Relaxed structures: RbLi2YCl6

Films of RbLi2YCl6 with (11-20) faces were cut to different thicknesses. Each has the bulk's composition, and bare surfaces. Indices refer to the conventional cell of the ordered crystal (R-3). The in-plane lattice was held at the bulk's, and all atoms relaxed.

RbLi2YCl6 (R-3), relaxed in r2SCAN+rVV10:
{"group": "R-3", "cell": {"a": 6.509, "c": 23.293}, "sites": [["Cl", "18f", 0.0012, 0.3398, 0.4385], ["Li", "6c", 0, 0, 0.171], ["Rb", "3a", 0, 0, 0], ["Y", "3b", 0, 0, 0.5]]}

The (11-20) surface of RbLi2YCl6 (R-3), 6.5 Å film, relaxed in HSE06:
20
Lattice="10.9539 0.0237 0 -3.0421 8.2039 0 0 0 18.4563" pbc="T T F"
Cl 1.107 4.374 6.52
Cl 3.553 7.302 6.941
Cl 10.008 1.104 7.388
Li 1.361 6.732 7.599
Li 7.693 0.869 7.817
Cl 7.461 3.379 8.04
Y -0.845 3.609 7.979
Rb 4.12 4.314 8.001
Cl 3.802 0.96 8.21
Cl -1.139 6.158 8.458
Cl 2.052 6.159 9.998
Cl 0.154 3.153 10.247
Cl 7.449 0.758 10.416
Y 4.801 0.505 10.478
Rb 7.748 8.027 10.456
Li 7.216 3.269 10.639
Li -0.447 5.586 10.857
Cl 4.901 3.033 11.068
Cl 8.315 5.039 11.515
Cl -0.194 7.944 11.937

The (11-20) surface of RbLi2YCl6 (R-3), 6.5 Å film, relaxed in PBEsol:
20
Lattice="10.8093 0.0002 0 -3.0192 8.1007 0 0 0 18.4563" pbc="T T F"
Cl 1.095 4.286 6.568
Cl 3.47 7.179 6.989
Cl 9.882 1.054 7.427
Li 1.277 6.606 7.606
Li 7.574 0.852 7.856
Y -0.846 3.56 8.037
Rb 4.041 4.25 8.047
Cl 7.33 3.329 8.058
Cl 3.732 0.955 8.177
Cl -1.132 6.11 8.454
Cl 2.008 6.041 10.002
Cl 0.163 3.095 10.28
Y 4.741 0.491 10.419
Cl 7.375 0.722 10.398
Rb 7.644 7.902 10.409
Li 7.131 3.199 10.6
Li -0.401 5.546 10.85
Cl 4.823 2.996 11.03
Cl 8.216 4.972 11.468
Cl -0.219 7.865 11.888

The (11-20) surface of RbLi2YCl6 (R-3), 6.5 Å film, relaxed in r2SCAN:
20
Lattice="10.9165 0.013 0 -3.0396 8.1782 0 0 0 18.4563" pbc="T T F"
Cl 1.118 4.342 6.536
Cl 3.513 7.282 6.95
Cl 9.978 1.075 7.393
Li 1.314 6.699 7.585
Li 7.658 0.866 7.834
Y -0.843 3.59 7.997
Rb 4.099 4.305 8.03
Cl 7.415 3.367 8.053
Cl 3.758 0.973 8.201
Cl -1.141 6.151 8.456
Cl 2.04 6.123 10
Cl 0.181 3.122 10.255
Cl 7.44 0.741 10.403
Rb 7.717 7.982 10.426
Y 4.781 0.505 10.459
Li 7.197 3.242 10.622
Li -0.415 5.575 10.872
Cl 4.877 3.033 11.063
Cl 8.302 5.005 11.507
Cl -0.219 7.932 11.92

The (11-20) surface of RbLi2YCl6 (R-3), 6.5 Å film, relaxed in r2SCAN+rVV10:
20
Lattice="10.8078 0.0326 0 -2.9946 8.0925 0 0 0 18.4563" pbc="T T F"
Cl 1.119 4.297 6.529
Cl 3.443 7.258 6.95
Cl 9.901 1.038 7.423
Li 1.255 6.651 7.574
Li 7.586 0.878 7.848
Y -0.804 3.531 8.021
Rb 4.071 4.294 8.012
Cl 7.344 3.35 8.057
Cl 3.634 1.001 8.205
Cl -1.126 6.088 8.468
Cl 2.039 6.067 9.988
Cl 0.273 3.062 10.251
Y 4.711 0.531 10.435
Cl 7.371 0.745 10.399
Rb 7.649 7.893 10.444
Li 7.128 3.217 10.608
Li -0.343 5.504 10.882
Cl 4.813 3.057 11.033
Cl 8.277 4.93 11.506
Cl -0.207 7.858 11.928

The (11-20) surface of RbLi2YCl6 (R-3), 9.7 Å film, relaxed in HSE06:
30
Lattice="10.9539 0.0237 0 -3.0421 8.2039 0 0 0 21.7006" pbc="T T F"
Cl 2.47 7.401 6.227
Cl 7 3.143 6.382
Cl 0.023 4.379 6.399
Li 0.543 6.638 7.118
Li 6.202 0.955 7.486
Y 8.73 4.561 7.595
Cl -1.789 7.082 7.617
Rb 3.974 4.903 7.682
Cl 4.472 1.642 9.042
Cl 4.525 8.112 9.269
Cl 6.867 5.157 9.405
Cl 9.688 3.06 9.502
Cl 1.343 6.095 9.56
Li 0.13 4.562 10.803
Rb 0 0 10.85
Y 5.477 0.012 10.85
Li 7.782 3.666 10.898
Cl 6.569 2.133 12.141
Cl -1.776 5.167 12.198
Cl 1.044 3.071 12.295
Cl 3.387 0.116 12.431
Cl 3.44 6.585 12.658
Rb 3.937 3.325 14.019
Cl 9.701 1.145 14.083
Y -0.818 3.666 14.106
Li 1.71 7.272 14.214
Li 7.368 1.589 14.583
Cl 7.889 3.849 15.302
Cl 0.912 5.085 15.319
Cl 5.442 0.826 15.474

The (11-20) surface of RbLi2YCl6 (R-3), 9.7 Å film, relaxed in PBEsol:
30
Lattice="10.8093 0.0002 0 -3.0192 8.1007 0 0 0 21.7006" pbc="T T F"
Cl 2.493 7.281 6.273
Cl 6.892 3.096 6.43
Cl 0.063 4.291 6.487
Li 0.548 6.559 7.153
Li 6.175 0.942 7.534
Y 8.624 4.484 7.641
Cl -1.775 7.014 7.63
Rb 3.94 4.854 7.763
Cl 4.447 1.649 9.063
Cl 4.49 7.974 9.315
Cl 6.779 5.106 9.437
Cl 9.549 2.961 9.528
Cl 1.308 6.025 9.535
Li 0.113 4.512 10.798
Rb 0 0 10.85
Y 5.405 0 10.85
Li 7.677 3.589 10.903
Cl 6.482 2.076 12.166
Cl -1.759 5.14 12.173
Cl 1.011 2.995 12.264
Cl 3.3 0.127 12.385
Cl 3.343 6.452 12.638
Rb 3.85 3.247 13.937
Cl 9.565 1.086 14.071
Y -0.834 3.617 14.059
Li 1.615 7.159 14.166
Li 7.242 1.542 14.548
Cl 7.727 3.81 15.214
Cl 0.898 5.005 15.271
Cl 5.297 0.82 15.427

The (11-20) surface of RbLi2YCl6 (R-3), 9.7 Å film, relaxed in r2SCAN:
30
Lattice="10.9165 0.013 0 -3.0396 8.1782 0 0 0 21.7006" pbc="T T F"
Cl 2.483 7.386 6.242
Cl 6.973 3.134 6.401
Cl 0.034 4.381 6.435
Li 0.554 6.647 7.16
Li 6.221 0.968 7.5
Y 8.696 4.558 7.627
Rb 3.955 4.871 7.703
Cl -1.783 7.096 7.685
Cl 4.464 1.651 9.044
Cl 4.53 8.076 9.288
Cl 6.814 5.139 9.432
Cl 9.64 3.016 9.515
Cl 1.338 6.069 9.546
Li 0.125 4.54 10.789
Rb 0 0 10.85
Y 5.458 0.007 10.85
Li 7.752 3.651 10.912
Cl 6.539 2.122 12.155
Cl -1.763 5.176 12.185
Cl 1.063 3.052 12.269
Cl 3.347 0.115 12.412
Cl 3.413 6.54 12.657
Cl 9.66 1.095 14.015
Rb 3.922 3.321 13.997
Y -0.819 3.633 14.073
Li 1.656 7.223 14.201
Li 7.323 1.544 14.541
Cl 7.842 3.81 15.265
Cl 0.904 5.058 15.3
Cl 5.394 0.805 15.458

The (11-20) surface of RbLi2YCl6 (R-3), 9.7 Å film, relaxed in r2SCAN+rVV10:
30
Lattice="10.8078 0.0326 0 -2.9946 8.0925 0 0 0 21.7006" pbc="T T F"
Cl 2.472 7.346 6.258
Cl 6.862 3.16 6.43
Cl 0.03 4.377 6.46
Li 0.549 6.633 7.198
Li 6.154 1.002 7.524
Y 8.593 4.565 7.665
Rb 3.906 4.814 7.701
Cl -1.771 7.079 7.766
Cl 4.376 1.652 9.059
Cl 4.515 8.036 9.288
Cl 9.544 2.995 9.519
Cl 6.712 5.116 9.471
Cl 1.348 6.002 9.539
Li 0.135 4.493 10.779
Rb 0 0 10.85
Y 5.404 0.016 10.85
Li 7.678 3.632 10.922
Cl 6.465 2.123 12.162
Cl 1.101 3.009 12.23
Cl -1.731 5.13 12.182
Cl 3.298 0.089 12.413
Cl 3.437 6.473 12.641
Cl 9.584 1.046 13.935
Rb 3.908 3.311 14
Y -0.78 3.56 14.036
Li 1.659 7.123 14.177
Li 7.264 1.492 14.503
Cl 7.784 3.749 15.24
Cl 0.952 4.966 15.271
Cl 5.342 0.779 15.443

The (11-20) surface of RbLi2YCl6 (R-3), 13.0 Å film, relaxed in HSE06:
40
Lattice="10.9539 0.0237 0 -3.0421 8.2039 0 0 0 24.9449" pbc="T T F"
Cl 2.543 7.166 6.085
Cl 7.16 2.987 6.299
Cl 0.059 4.168 6.453
Li 0.634 6.441 7.105
Li 6.199 0.872 7.153
Rb 3.978 4.613 7.441
Y 8.796 4.366 7.718
Cl -1.727 6.88 7.714
Cl 4.197 1.431 8.495
Cl 7.498 0.257 9.149
Cl 6.767 4.894 9.338
Cl 1.553 5.951 9.453
Cl -1.084 3.317 9.849
Y 5.247 0.127 10.48
Rb 7.536 8.077 10.513
Li 7.736 3.498 11.14
Li -0.093 5.342 11.159
Cl -0.059 7.871 11.836
Cl 5.78 2.307 11.892
Cl 8.481 5.33 12.466
Cl 3.386 7.012 12.479
Cl 9.13 1.831 13.053
Cl 0.972 4.447 13.109
Li 7.174 0.639 13.805
Li 1.007 6.976 13.785
Rb 4.332 4.265 14.432
Y -1.291 3.987 14.465
Cl 5.04 0.797 15.096
Cl -0.639 6.366 15.492
Cl 5.101 7.447 15.607
Cl 7.412 3.88 15.796
Cl -0.241 2.683 16.45
Cl 2.641 5.438 17.231
Y 3.072 7.975 17.227
Rb 7.89 7.729 17.504
Li 8.711 3.265 17.792
Li 0.28 5.877 17.84
Cl 0.855 8.15 18.492
Cl 7.75 1.15 18.646
Cl -1.63 5.152 18.86

The (11-20) surface of RbLi2YCl6 (R-3), 13.0 Å film, relaxed in PBEsol:
40
Lattice="10.8093 0.0002 0 -3.0192 8.1007 0 0 0 24.9449" pbc="T T F"
Cl 2.567 7.038 6.199
Cl 6.995 2.992 6.371
Cl 0.033 4.148 6.515
Li 6.138 0.876 7.232
Li 0.633 6.389 7.232
Rb 3.948 4.519 7.538
Y 8.661 4.291 7.815
Cl -1.714 6.812 7.894
Cl 4.101 1.366 8.521
Cl 7.432 0.35 9.243
Cl 6.653 4.772 9.447
Cl 1.559 5.838 9.505
Cl -1.015 3.252 9.884
Y 5.167 0.112 10.509
Rb 7.416 7.918 10.578
Li 7.703 3.32 11.196
Li -0.152 5.295 11.182
Cl -0.103 7.771 11.845
Cl 5.679 2.255 11.966
Cl 8.364 5.248 12.454
Cl 3.321 6.903 12.491
Cl 9.025 1.796 12.979
Cl 0.979 4.38 13.1
Li 7.001 0.731 13.748
Li 1.028 6.857 13.763
Y -1.272 3.939 14.436
Rb 4.269 4.233 14.367
Cl 4.91 0.798 15.061
Cl -0.683 6.314 15.44
Cl 5.032 7.38 15.498
Cl 7.272 3.701 15.702
Cl -0.206 2.684 16.424
Cl 2.59 5.34 17.051
Y 3.024 7.86 17.13
Rb 7.737 7.632 17.407
Li 8.566 3.175 17.713
Li 0.243 5.762 17.713
Cl 0.843 8.003 18.43
Cl 7.709 1.059 18.574
Cl -1.691 5.113 18.746

The (11-20) surface of RbLi2YCl6 (R-3), 13.0 Å film, relaxed in r2SCAN:
40
Lattice="10.9165 0.013 0 -3.0396 8.1782 0 0 0 24.9449" pbc="T T F"
Cl 2.562 7.156 6.122
Cl 7.113 3.002 6.303
Cl 0.062 4.184 6.471
Li 6.193 0.902 7.179
Li 0.649 6.45 7.17
Rb 3.969 4.575 7.442
Y 8.763 4.344 7.759
Cl -1.706 6.871 7.846
Cl 4.162 1.417 8.509
Cl 7.503 0.342 9.19
Cl 6.717 4.826 9.378
Cl 1.589 5.913 9.467
Cl -1.038 3.298 9.867
Y 5.233 0.125 10.494
Rb 7.493 8.012 10.572
Li 7.745 3.406 11.164
Li -0.117 5.338 11.152
Cl -0.078 7.84 11.841
Cl 5.745 2.293 11.944
Cl 8.422 5.304 12.463
Cl 3.393 6.983 12.482
Cl 9.11 1.816 13
Cl 0.977 4.434 13.104
Li 7.11 0.703 13.781
Li 1.016 6.936 13.793
Rb 4.322 4.275 14.373
Y -1.295 3.971 14.451
Cl 4.976 0.797 15.078
Cl -0.69 6.361 15.478
Cl 5.098 7.461 15.567
Cl 7.352 3.766 15.755
Cl -0.223 2.679 16.436
Cl 2.605 5.403 17.099
Y 3.052 7.943 17.186
Rb 7.846 7.712 17.503
Li 8.662 3.206 17.766
Li 0.249 5.824 17.775
Cl 0.837 8.09 18.474
Cl 7.742 1.106 18.642
Cl -1.663 5.118 18.823

The (11-20) surface of RbLi2YCl6 (R-3), 13.0 Å film, relaxed in r2SCAN+rVV10:
40
Lattice="10.8078 0.0326 0 -2.9946 8.0925 0 0 0 24.9449" pbc="T T F"
Cl 2.565 7.109 6.155
Cl 7.019 3.028 6.317
Cl 0.09 4.145 6.521
Li 6.128 0.943 7.202
Li 0.663 6.412 7.222
Rb 3.939 4.522 7.446
Y 8.682 4.316 7.807
Cl -1.671 6.817 7.933
Cl 4.079 1.407 8.521
Cl 7.45 0.447 9.208
Cl 6.633 4.78 9.418
Cl 1.623 5.843 9.487
Cl -0.987 3.269 9.907
Y 5.183 0.144 10.502
Rb 7.424 7.938 10.616
Li 7.685 3.36 11.182
Li -0.099 5.295 11.151
Cl -0.079 7.765 11.844
Cl 5.674 2.3 11.967
Cl 8.304 5.27 12.486
Cl 3.416 6.918 12.459
Cl 9.04 1.795 12.978
Cl 0.991 4.39 13.101
Li 7.029 0.735 13.763
Li 1.011 6.86 13.794
Rb 4.296 4.25 14.329
Y -1.277 3.918 14.443
Cl 4.893 0.794 15.038
Cl -0.711 6.312 15.458
Cl 5.087 7.407 15.527
Cl 7.265 3.648 15.737
Cl -0.172 2.655 16.424
Cl 2.583 5.338 17.012
Y 3.037 7.872 17.138
Rb 7.78 7.665 17.499
Li 8.586 3.152 17.743
Li 0.249 5.743 17.723
Cl 0.822 8.01 18.424
Cl 7.695 1.068 18.628
Cl -1.653 5.046 18.79
